Relaxed structures: Zr2TiIr2In3

In Zr2TiIr2In3, every Ir atom was replaced by Cu or Pd. Each began in the structure of Zr2TiIr2In3, and the atoms and the lattice relaxed within its symmetry.

Zr2TiIr2In3 (Amm2), relaxed in HSE03:
{"group": "Amm2", "cell": {"a": 3.165, "b": 13.009, "c": 7.464}, "sites": [["In", "2b", 0.5, 0, 0.0277], ["In", "4e", 0.5, 0.1145, 0.6724], ["Ir", "4e", 0.5, 0.1607, 0.2947], ["Ti", "2a", 0, 0, 0.3679], ["Zr", "4d", 0, 0.2102, 0.0007]]}

Zr2TiCu2In3 (Amm2), spin-polarized, unstable to distortion according to a learned potential, relaxed in PBEsol:
{"group": "Amm2", "cell": {"a": 3.185, "b": 12.739, "c": 7.233}, "sites": [["Cu", "4e", 0.5, 0.1593, 0.2945], ["In", "2b", 0.5, 0, 0.0353], ["In", "4e", 0.5, 0.1157, 0.668], ["Ti", "2a", 0, 0, 0.3803], ["Zr", "4d", 0, 0.2066, 0.9953]]}

Zr2TiCu2In3 (Amm2), spin-polarized, unstable to distortion according to a learned potential, relaxed in HSE06:
{"group": "Amm2", "cell": {"a": 3.231, "b": 12.838, "c": 7.305}, "sites": [["Cu", "4e", 0.5, 0.1597, 0.2934], ["In", "2b", 0.5, 0, 0.0329], ["In", "4e", 0.5, 0.1169, 0.6701], ["Ti", "2a", 0, 0, 0.3801], ["Zr", "4d", 0, 0.2079, 0.9956]]}

Zr2TiCu2In3 (Amm2), spin-polarized, unstable to distortion according to a learned potential, relaxed in HSE03:
{"group": "Amm2", "cell": {"a": 3.232, "b": 12.857, "c": 7.312}, "sites": [["Cu", "4e", 0.5, 0.1596, 0.2936], ["In", "2b", 0.5, 0, 0.0331], ["In", "4e", 0.5, 0.1168, 0.6698], ["Ti", "2a", 0, 0, 0.3803], ["Zr", "4d", 0, 0.2077, 0.9955]]}

Zr2TiPd2In3 (Amm2), spin-polarized, relaxed in PBEsol:
{"group": "Amm2", "cell": {"a": 3.18, "b": 12.967, "c": 7.435}, "sites": [["In", "2b", 0.5, 0, 0.0311], ["In", "4e", 0.5, 0.1155, 0.6702], ["Pd", "4e", 0.5, 0.16, 0.2942], ["Ti", "2a", 0, 0, 0.3825], ["Zr", "4d", 0, 0.2054, 0.9944]]}

Zr2TiPd2In3 (Amm2), spin-polarized, relaxed in HSE03:
{"group": "Amm2", "cell": {"a": 3.201, "b": 13.14, "c": 7.5}, "sites": [["In", "2b", 0.5, 0, 0.0318], ["In", "4e", 0.5, 0.1154, 0.6703], ["Pd", "4e", 0.5, 0.162, 0.2934], ["Ti", "2a", 0, 0, 0.3816], ["Zr", "4d", 0, 0.206, 0.9952]]}
